Relaxed structures: ThAu2Si2

Films of ThAu2Si2 with (100) faces were cut to different thicknesses. Each has the bulk's composition, and bare surfaces. The in-plane lattice was held at the bulk's, and all atoms relaxed.

ThAu2Si2 (I4/mmm), relaxed in r2SCAN (our DFT code):
{"group": "I4/mmm", "cell": {"a": 4.356, "c": 10.091}, "sites": [["Au", "4d", 0, 0.5, 0.25], ["Si", "4e", 0, 0, 0.3855], ["Th", "2a", 0, 0, 0]]}

ThAu2Si2 (I4/mmm), relaxed in PBEsol (VASP):
{"group": "I4/mmm", "cell": {"a": 4.305, "c": 10.08}, "sites": [["Au", "4d", 0, 0.5, 0.25], ["Si", "4e", 0, 0, 0.3855], ["Th", "2a", 0, 0, 0]]}

ThAu2Si2 (I4/mmm), relaxed in LDA (our DFT code):
{"group": "I4/mmm", "cell": {"a": 4.292, "c": 9.973}, "sites": [["Au", "4d", 0, 0.5, 0.25], ["Si", "4e", 0, 0, 0.385], ["Th", "2a", 0, 0, 0]]}

The (100) surface of ThAu2Si2 (I4/mmm), 4.3 Å film, relaxed in r2SCAN (our DFT code):
10
Lattice="10.0916 0 0 0 4.3563 0 0 0 15.1531" pbc="T T F"
Au 2.577 0 6.318
Au 7.515 0 6.318
Si 1.365 2.178 6.522
Si 8.726 2.178 6.522
Th 5.046 2.178 6.964
Th 0 0 8.189
Si 3.68 0 8.631
Si 6.411 0 8.631
Au 2.469 2.178 8.836
Au 7.622 2.178 8.836

The (100) surface of ThAu2Si2 (I4/mmm), 4.3 Å film, relaxed in PBEsol (VASP):
10
Lattice="10.0798 0 0 0 4.3055 0 0 0 15.1531" pbc="T T F"
Au 2.589 0 6.33
Au 7.49 0 6.33
Si 1.372 2.153 6.522
Si 8.707 2.153 6.522
Th 5.04 2.153 6.968
Th 0 0 8.185
Si 3.668 0 8.632
Si 6.412 0 8.632
Au 2.45 2.153 8.823
Au 7.629 2.153 8.823

The (100) surface of ThAu2Si2 (I4/mmm), 6.5 Å film, relaxed in r2SCAN (our DFT code):
15
Lattice="10.0916 0 0 0 4.3563 0 0 0 17.3062" pbc="T T F"
Si 1.202 2.178 6.356
Si 8.889 2.178 6.356
Au 2.489 0 6.474
Au 7.603 0 6.474
Th 5.046 2.178 6.768
Th 0 0 8.653
Si 3.881 0 8.653
Si 6.21 0 8.653
Au 2.346 2.178 8.653
Au 7.746 2.178 8.653
Th 5.046 2.178 10.538
Au 2.489 0 10.832
Au 7.603 0 10.832
Si 1.202 2.178 10.95
Si 8.889 2.178 10.95

The (100) surface of ThAu2Si2 (I4/mmm), 6.5 Å film, relaxed in PBEsol (VASP):
15
Lattice="10.0798 0 0 0 4.3055 0 0 0 17.3062" pbc="T T F"
Si 1.202 2.153 6.38
Si 8.878 2.153 6.38
Au 2.488 0 6.5
Au 7.592 0 6.5
Th 5.04 2.153 6.78
Th 0 0 8.653
Si 3.874 0 8.653
Si 6.205 0 8.653
Au 2.36 2.153 8.653
Au 7.719 2.153 8.653
Th 5.04 2.153 10.526
Au 2.488 0 10.807
Au 7.592 0 10.807
Si 1.202 2.153 10.926
Si 8.878 2.153 10.926

The (100) surface of ThAu2Si2 (I4/mmm), 8.6 Å film, relaxed in r2SCAN (our DFT code):
20
Lattice="10.0916 0 0 0 4.3563 0 0 0 19.4594" pbc="T T F"
Au 2.535 0 6.372
Au 7.556 0 6.372
Si 1.23 2.178 6.434
Si 8.861 2.178 6.434
Th 5.046 2.178 6.656
Si 3.877 0 8.53
Si 6.215 0 8.53
Th 0 0 8.62
Au 2.413 2.178 8.726
Au 7.678 2.178 8.726
Au 2.633 0 10.734
Au 7.459 0 10.734
Th 5.046 2.178 10.839
Si 1.169 2.178 10.93
Si 8.923 2.178 10.93
Th 0 0 12.803
Si 3.815 0 13.025
Si 6.276 0 13.025
Au 2.51 2.178 13.087
Au 7.581 2.178 13.087

The (100) surface of ThAu2Si2 (I4/mmm), 8.6 Å film, relaxed in PBEsol (VASP):
20
Lattice="10.0798 0 0 0 4.3055 0 0 0 19.4594" pbc="T T F"
Au 2.525 0 6.415
Au 7.555 0 6.415
Si 1.229 2.153 6.455
Si 8.851 2.153 6.455
Th 5.04 2.153 6.692
Si 3.871 0 8.552
Si 6.209 0 8.552
Th 0 0 8.657
Au 2.422 2.153 8.724
Au 7.657 2.153 8.724
Au 2.617 0 10.735
Au 7.462 0 10.735
Th 5.04 2.153 10.802
Si 1.169 2.153 10.908
Si 8.911 2.153 10.908
Th 0 0 12.767
Si 3.811 0 13.004
Si 6.269 0 13.004
Au 2.515 2.153 13.045
Au 7.565 2.153 13.045

The (100) surface of ThAu2Si2 (I4/mmm), 8.6 Å film, relaxed in LDA (our DFT code):
20
Lattice="9.9728 0 0 0 4.2924 0 0 0 19.4594" pbc="T T F"
Au 2.502 0 6.439
Au 7.471 0 6.439
Si 1.225 2.146 6.464
Si 8.748 2.146 6.464
Th 4.986 2.146 6.698
Si 3.828 0 8.559
Si 6.145 0 8.559
Th 0 0 8.653
Au 2.397 2.146 8.73
Au 7.576 2.146 8.73
Au 2.59 0 10.729
Au 7.383 0 10.729
Th 4.986 2.146 10.807
Si 1.158 2.146 10.9
Si 8.814 2.146 10.9
Th 0 0 12.762
Si 3.761 0 12.995
Si 6.211 0 12.995
Au 2.485 2.146 13.02
Au 7.488 2.146 13.02
